Relaxed structures: NiAuSn6

Films of NiAuSn6 were cut with (10-10) or (11-20) faces. Each has the bulk's composition, and bare surfaces. The in-plane lattice was held at the bulk's, and all atoms relaxed.

The (11-20) surface of NiAuSn6 (R-3), 12.7 Å film, relaxed in r2SCAN:
32
Lattice="9.1569 -0.0004 0 -0.1501 6.5261 0 0 0 25.2878" pbc="T T F"
Sn 8.198 1.965 6.849
Sn 6.068 4.814 6.752
Sn 3.568 3.095 7.278
Sn 4.207 0.18 8.138
Ni 5.89 2.363 8.131
Au 1.012 3.622 8.115
Sn 0.919 6.485 8.369
Sn 7.64 3.941 9.191
Sn 7.121 0.457 9.403
Sn 4.486 3.269 10.174
Sn 1.562 2.473 10.627
Ni 0.158 0.351 10.787
Au 4.661 6.003 10.78
Sn 2.149 6.08 11.775
Sn 8.104 4.829 11.966
Sn 5.34 1.627 12.559
Sn 8.32 1.636 12.729
Sn 5.406 4.959 13.322
Sn 2.204 3.709 13.513
Ni 4.345 2.912 14.501
Au 8.849 3.786 14.508
Sn 2.942 0.79 14.66
Sn -0.133 6.52 15.114
Sn 6.54 2.806 15.885
Sn 5.87 5.848 16.097
Sn 3.434 3.304 16.919
Sn 0.297 3.083 17.15
Ni 7.771 0.9 17.157
Au 3.341 6.167 17.173
Sn 0.935 0.168 18.009
Sn 5.462 1.297 18.439
Sn 7.442 4.975 18.536

The (11-20) surface of NiAuSn6 (R-3), 12.7 Å film, relaxed in PBEsol:
32
Lattice="9.0893 0.0002 0 -0.1486 6.4777 0 0 0 25.2878" pbc="T T F"
Sn 8.062 1.971 6.831
Sn 6.15 4.852 6.867
Sn 3.548 3.207 7.341
Ni 5.808 2.343 8.149
Au 0.964 3.578 8.073
Sn 4.128 0.203 8.182
Sn 0.882 6.449 8.358
Sn 7.588 3.832 9.302
Sn 7.061 0.458 9.422
Sn 4.459 3.194 10.231
Sn 1.523 2.597 10.638
Ni 0.161 0.441 10.757
Au 4.671 5.921 10.779
Sn 2.123 5.975 11.639
Sn 8.075 4.895 12
Sn 5.299 1.554 12.573
Sn 8.261 1.686 12.715
Sn 5.336 4.822 13.288
Sn 2.199 3.741 13.649
Ni 4.309 2.798 14.531
Au 8.74 3.795 14.509
Sn 2.947 0.642 14.65
Sn 0.011 0.045 15.057
Sn 6.499 2.781 15.866
Sn 5.823 5.885 15.986
Sn 3.44 3.268 16.93
Ni 7.751 0.896 17.138
Sn 0.343 3.036 17.106
Au 3.357 6.139 17.215
Sn 0.922 0.032 17.946
Sn 7.261 4.865 18.421
Sn 5.498 1.269 18.457
